Relaxed structures: Cd2SSe

Films of Cd2SSe with (11-20) faces were cut to different thicknesses. Each has the bulk's composition, and bare surfaces. The in-plane lattice was held at the bulk's, and all atoms relaxed.

Cd2SSe (P3m1), relaxed in LDA (CP2K):
{"group": "P3m1", "cell": {"a": 4.183, "c": 6.848}, "sites": [["Cd", "1a", 0, 0, 0.5101], ["Cd", "1c", "2/3", "1/3", 0.9902], ["S", "1a", 0, 0, 0.8773], ["Se", "1c", "2/3", "1/3", 0.3724]]}

The (11-20) surface of Cd2SSe (P3m1), 4.2 Å film, relaxed in LDA (CP2K):
8
Lattice="6.8491 0 0 0 7.2462 0 0 0 15.1078" pbc="T T F"
Se 4.397 1.179 6.196
S 0.988 6.069 6.413
Cd 6.74 0.884 7.178
Cd 3.285 6.36 7.233
Cd 3.285 2.737 7.875
Cd 6.74 4.507 7.93
S 0.988 2.446 8.695
Se 4.397 4.802 8.912

The (11-20) surface of Cd2SSe (P3m1), 6.3 Å film, relaxed in LDA (CP2K):
12
Lattice="6.8491 0 0 0 7.2462 0 0 0 17.2156" pbc="T T F"
Se 4.314 1.41 6.29
S 0.901 5.909 6.447
Cd 3.236 6.437 6.909
Cd 6.694 0.806 6.952
Cd 3.519 2.342 8.608
S 0.951 2.36 8.608
Cd 0.223 4.81 8.608
Se 4.399 4.84 8.608
Cd 6.694 0.806 10.264
Cd 3.236 6.437 10.307
S 0.901 5.909 10.768
Se 4.314 1.41 10.926

The (11-20) surface of Cd2SSe (P3m1), 8.4 Å film, relaxed in LDA (CP2K):
16
Lattice="6.8491 0 0 0 7.2462 0 0 0 19.3234" pbc="T T F"
Se 4.31 1.343 6.209
S 0.89 5.968 6.47
Cd 3.213 6.447 7.04
Cd 6.647 0.826 7.072
Cd 3.459 2.378 8.425
Cd 0.161 4.805 8.534
S 0.928 2.387 8.659
Se 4.364 4.83 8.695
Se 4.364 1.207 10.628
S 0.928 6.01 10.665
Cd 0.161 1.182 10.789
Cd 3.459 6.001 10.899
Cd 3.213 2.824 12.283
Cd 6.647 4.45 12.251
S 0.89 2.345 12.853
Se 4.31 4.966 13.115
